Relaxed structures: TaPt2Se4STe

In TaPt2Se4STe, every Ta atom was replaced by Nb, Mo or W. Each began in the structure of TaPt2Se4STe, and the atoms and the lattice relaxed within its symmetry.

TaPt2Se4STe (Cm), relaxed in r2SCAN (VASP):
{"group": "Cm", "cell": {"a": 14.214, "b": 3.636, "c": 8.587, "beta": 107.51}, "sites": [["Pt", "2a", 0.1608, 0.5, 0.3399], ["Pt", "2a", 0.4908, 0.5, 0.9708], ["S", "2a", 0.278, 0, 0.3838], ["Se", "2a", 0.0352, 0, 0.2922], ["Se", "2a", 0.1205, 0.5, 0.026], ["Se", "2a", 0.3675, 0, 0.9838], ["Se", "2a", 0.4797, 0.5, 0.6487], ["Ta", "2a", 0.363, 0, 0.6933], ["Te", "2a", 0.2047, 0.5, 0.6615]]}

TaPt2Se4STe (Cm), relaxed in PBEsol (GPAW):
{"group": "Cm", "cell": {"a": 13.314, "b": 3.606, "c": 8.246, "beta": 103.38}, "sites": [["Pt", "2a", 0.16, 0.5, 0.3432], ["Pt", "2a", 0.4885, 0.5, 0.9625], ["S", "2a", 0.282, 0, 0.3863], ["Se", "2a", 0.0276, 0, 0.2965], ["Se", "2a", 0.1248, 0.5, 0.0195], ["Se", "2a", 0.3595, 0, 0.9936], ["Se", "2a", 0.4885, 0.5, 0.6306], ["Ta", "2a", 0.367, 0, 0.6964], ["Te", "2a", 0.2021, 0.5, 0.6713]]}

NbPt2Se4STe (Cm), relaxed in PBEsol (GPAW):
{"group": "Cm", "cell": {"a": 13.231, "b": 3.598, "c": 8.224, "beta": 102.64}, "sites": [["Nb", "2a", 0.3686, 0, 0.696], ["Pt", "2a", 0.1593, 0.5, 0.3439], ["Pt", "2a", 0.488, 0.5, 0.9624], ["S", "2a", 0.2816, 0, 0.3857], ["Se", "2a", 0.0261, 0, 0.3007], ["Se", "2a", 0.1237, 0.5, 0.0189], ["Se", "2a", 0.3592, 0, 0.9933], ["Se", "2a", 0.491, 0.5, 0.6272], ["Te", "2a", 0.2024, 0.5, 0.6719]]}

MoPt2Se4STe (Cm), unstable to distortion according to a learned potential, relaxed in PBEsol (GPAW):
{"group": "Cm", "cell": {"a": 12.756, "b": 3.569, "c": 8.21, "beta": 101.08}, "sites": [["Mo", "2a", 0.3681, 0, 0.6971], ["Pt", "2a", 0.1612, 0.5, 0.3447], ["Pt", "2a", 0.4879, 0.5, 0.9609], ["S", "2a", 0.2883, 0, 0.3929], ["Se", "2a", 0.0215, 0, 0.3017], ["Se", "2a", 0.1275, 0.5, 0.0194], ["Se", "2a", 0.3517, 0, 0.9889], ["Se", "2a", 0.4907, 0.5, 0.6245], ["Te", "2a", 0.2031, 0.5, 0.67]]}

WPt2Se4STe (Cm), unstable to distortion according to a learned potential, relaxed in PBEsol (GPAW):
{"group": "Cm", "cell": {"a": 12.877, "b": 3.564, "c": 8.226, "beta": 101.8}, "sites": [["Pt", "2a", 0.1616, 0.5, 0.345], ["Pt", "2a", 0.4879, 0.5, 0.9573], ["S", "2a", 0.2884, 0, 0.394], ["Se", "2a", 0.0228, 0, 0.2991], ["Se", "2a", 0.1282, 0.5, 0.0207], ["Se", "2a", 0.3521, 0, 0.9898], ["Se", "2a", 0.4892, 0.5, 0.625], ["Te", "2a", 0.2026, 0.5, 0.6708], ["W", "2a", 0.3672, 0, 0.6981]]}
